Relaxed structures: In4Ga3P6As

In In4Ga3P6As, every P atom was replaced by N or Sb. Each began in the structure of In4Ga3P6As, and the atoms and the lattice relaxed within its symmetry.

In4Ga3P6As (R3m), relaxed in PBE (SIESTA):
{"group": "R3m", "cell": {"a": 4.124, "c": 71.032}, "sites": [["As", "3a", 0, 0, 0.2503], ["Ga", "3a", 0, 0, 0.1446], ["Ga", "3a", 0, 0, 0.2854], ["Ga", "3a", 0, 0, 0.8554], ["In", "3a", 0, 0, 0.4311], ["In", "3a", 0, 0, 0.5688], ["In", "3a", 0, 0, 0.715], ["In", "3a", 0, 0, 0.9989], ["P", "3a", 0, 0, 0.1108], ["P", "3a", 0, 0, 0.3948], ["P", "3a", 0, 0, 0.5324], ["P", "3a", 0, 0, 0.6787], ["P", "3a", 0, 0, 0.8215], ["P", "3a", 0, 0, 0.9623]]}

In4Ga3N6As (R3m), unstable to distortion according to a learned potential, relaxed in PBE (SIESTA):
{"group": "R3m", "cell": {"a": 3.377, "c": 68.901}, "sites": [["As", "3a", 0, 0, 0.737], ["Ga", "3a", 0, 0, 0.1582], ["Ga", "3a", 0, 0, 0.7002], ["Ga", "3a", 0, 0, 0.8625], ["In", "3a", 0, 0, 0.281], ["In", "3a", 0, 0, 0.4499], ["In", "3a", 0, 0, 0.5701], ["In", "3a", 0, 0, 0.9921], ["N", "3a", 0, 0, 0.0241], ["N", "3a", 0, 0, 0.187], ["N", "3a", 0, 0, 0.3126], ["N", "3a", 0, 0, 0.4828], ["N", "3a", 0, 0, 0.6016], ["N", "3a", 0, 0, 0.8909]]}

In4Ga3Sb6As (R3m), relaxed in PBE (SIESTA):
{"group": "R3m", "cell": {"a": 4.546, "c": 77.949}, "sites": [["As", "3a", 0, 0, 0.7501], ["Ga", "3a", 0, 0, 0.1419], ["Ga", "3a", 0, 0, 0.7178], ["Ga", "3a", 0, 0, 0.8542], ["In", "3a", 0, 0, 0.0034], ["In", "3a", 0, 0, 0.2863], ["In", "3a", 0, 0, 0.4274], ["In", "3a", 0, 0, 0.5692], ["Sb", "3a", 0, 0, 0.0403], ["Sb", "3a", 0, 0, 0.1768], ["Sb", "3a", 0, 0, 0.3231], ["Sb", "3a", 0, 0, 0.4645], ["Sb", "3a", 0, 0, 0.6061], ["Sb", "3a", 0, 0, 0.889]]}
